Relaxed structures: GaN

Biaxial strain was applied to GaN in the (111) plane. Positive strain is tensile. The atoms and the rest of the lattice relaxed, so that the only stress is the imposed one.

GaN (Fm-3m), relaxed in TM (VASP):
{"group": "Fm-3m", "cell": {"a": 4.24}, "sites": [["Ga", "4a", 0, 0, 0], ["N", "4b", 0, 0, 0.5]]}

GaN (Fm-3m), -1% biaxial strain in the (111) plane, relaxed in HSE06 (our DFT code):
{"group": "R-3m", "cell": {"a": 2.946, "c": 7.315}, "sites": [["Ga", "3a", 0, 0, 0], ["N", "3b", 0, 0, 0.5]]}

GaN (Fm-3m), -1% biaxial strain in the (111) plane, relaxed in PBEsol (ABINIT):
{"group": "R-3m", "cell": {"a": 2.956, "c": 7.338}, "sites": [["Ga", "3a", 0, 0, 0], ["N", "3b", 0, 0, 0.5]]}

GaN (Fm-3m), -1% biaxial strain in the (111) plane, relaxed in r2SCAN (our DFT code):
{"group": "R-3m", "cell": {"a": 2.952, "c": 7.327}, "sites": [["Ga", "3a", 0, 0, 0], ["N", "3b", 0, 0, 0.5]]}

GaN (Fm-3m), -1% biaxial strain in the (111) plane, relaxed in LDA (GPAW):
{"group": "R-3m", "cell": {"a": 2.946, "c": 7.322}, "sites": [["Ga", "3a", 0, 0, 0], ["N", "3b", 0, 0, 0.5]]}

GaN (Fm-3m), -1% biaxial strain in the (111) plane, relaxed in TM (VASP):
{"group": "R-3m", "cell": {"a": 2.969, "c": 7.362}, "sites": [["Ga", "3a", 0, 0, 0], ["N", "3b", 0, 0, 0.5]]}

GaN (Fm-3m), -1% biaxial strain in the (111) plane, relaxed in MS2 (GPAW):
{"group": "R-3m", "cell": {"a": 2.968, "c": 7.375}, "sites": [["Ga", "3a", 0, 0, 0], ["N", "3b", 0, 0, 0.5]]}

GaN (Fm-3m), -2% biaxial strain in the (111) plane, relaxed in HSE06 (our DFT code):
{"group": "R-3m", "cell": {"a": 2.917, "c": 7.34}, "sites": [["Ga", "3a", 0, 0, 0], ["N", "3b", 0, 0, 0.5]]}

GaN (Fm-3m), -2% biaxial strain in the (111) plane, relaxed in PBEsol (ABINIT):
{"group": "R-3m", "cell": {"a": 2.926, "c": 7.364}, "sites": [["Ga", "3a", 0, 0, 0], ["N", "3b", 0, 0, 0.5]]}

GaN (Fm-3m), -2% biaxial strain in the (111) plane, relaxed in r2SCAN (our DFT code):
{"group": "R-3m", "cell": {"a": 2.922, "c": 7.351}, "sites": [["Ga", "3a", 0, 0, 0], ["N", "3b", 0, 0, 0.5]]}

GaN (Fm-3m), -2% biaxial strain in the (111) plane, relaxed in LDA (GPAW):
{"group": "R-3m", "cell": {"a": 2.917, "c": 7.354}, "sites": [["Ga", "3a", 0, 0, 0], ["N", "3b", 0, 0, 0.5]]}

GaN (Fm-3m), -2% biaxial strain in the (111) plane, relaxed in TM (VASP):
{"group": "R-3m", "cell": {"a": 2.939, "c": 7.386}, "sites": [["Ga", "3a", 0, 0, 0], ["N", "3b", 0, 0, 0.5]]}

GaN (Fm-3m), -2% biaxial strain in the (111) plane, relaxed in MS2 (GPAW):
{"group": "R-3m", "cell": {"a": 2.938, "c": 7.408}, "sites": [["Ga", "3a", 0, 0, 0], ["N", "3b", 0, 0, 0.5]]}

GaN (Fm-3m), -3% biaxial strain in the (111) plane, relaxed in HSE06 (our DFT code):
{"group": "R-3m", "cell": {"a": 2.887, "c": 7.365}, "sites": [["Ga", "3a", 0, 0, 0], ["N", "3b", 0, 0, 0.5]]}

GaN (Fm-3m), -3% biaxial strain in the (111) plane, relaxed in PBEsol (ABINIT):
{"group": "R-3m", "cell": {"a": 2.896, "c": 7.391}, "sites": [["Ga", "3a", 0, 0, 0], ["N", "3b", 0, 0, 0.5]]}

GaN (Fm-3m), -3% biaxial strain in the (111) plane, relaxed in r2SCAN (our DFT code):
{"group": "R-3m", "cell": {"a": 2.892, "c": 7.376}, "sites": [["Ga", "3a", 0, 0, 0], ["N", "3b", 0, 0, 0.5]]}

GaN (Fm-3m), -3% biaxial strain in the (111) plane, relaxed in LDA (GPAW):
{"group": "R-3m", "cell": {"a": 2.887, "c": 7.388}, "sites": [["Ga", "3a", 0, 0, 0], ["N", "3b", 0, 0, 0.5]]}

GaN (Fm-3m), -3% biaxial strain in the (111) plane, relaxed in TM (VASP):
{"group": "R-3m", "cell": {"a": 2.909, "c": 7.417}, "sites": [["Ga", "3a", 0, 0, 0], ["N", "3b", 0, 0, 0.5]]}

GaN (Fm-3m), -3% biaxial strain in the (111) plane, relaxed in MS2 (GPAW):
{"group": "R-3m", "cell": {"a": 2.908, "c": 7.441}, "sites": [["Ga", "3a", 0, 0, 0], ["N", "3b", 0, 0, 0.5]]}

GaN (Fm-3m), -3% biaxial strain in the (111) plane, other dimensions held, relaxed in HSE06 (our DFT code):
{"group": "R-3m", "cell": {"a": 2.887, "c": 7.29}, "sites": [["Ga", "3a", 0, 0, 0], ["N", "3b", 0, 0, 0.5]]}

GaN (Fm-3m), -3% biaxial strain in the (111) plane, other dimensions held, relaxed in PBEsol (ABINIT):
{"group": "R-3m", "cell": {"a": 2.896, "c": 7.313}, "sites": [["Ga", "3a", 0, 0, 0], ["N", "3b", 0, 0, 0.5]]}

GaN (Fm-3m), -3% biaxial strain in the (111) plane, other dimensions held, relaxed in r2SCAN (our DFT code):
{"group": "R-3m", "cell": {"a": 2.892, "c": 7.304}, "sites": [["Ga", "3a", 0, 0, 0], ["N", "3b", 0, 0, 0.5]]}

GaN (Fm-3m), -3% biaxial strain in the (111) plane, other dimensions held, relaxed in LDA (GPAW):
{"group": "R-3m", "cell": {"a": 2.887, "c": 7.29}, "sites": [["Ga", "3a", 0, 0, 0], ["N", "3b", 0, 0, 0.5]]}

GaN (Fm-3m), -3% biaxial strain in the (111) plane, other dimensions held, relaxed in TM (VASP):
{"group": "R-3m", "cell": {"a": 2.909, "c": 7.346}, "sites": [["Ga", "3a", 0, 0, 0], ["N", "3b", 0, 0, 0.5]]}

GaN (Fm-3m), -3% biaxial strain in the (111) plane, other dimensions held, relaxed in MS2 (GPAW):
{"group": "R-3m", "cell": {"a": 2.908, "c": 7.343}, "sites": [["Ga", "3a", 0, 0, 0], ["N", "3b", 0, 0, 0.5]]}
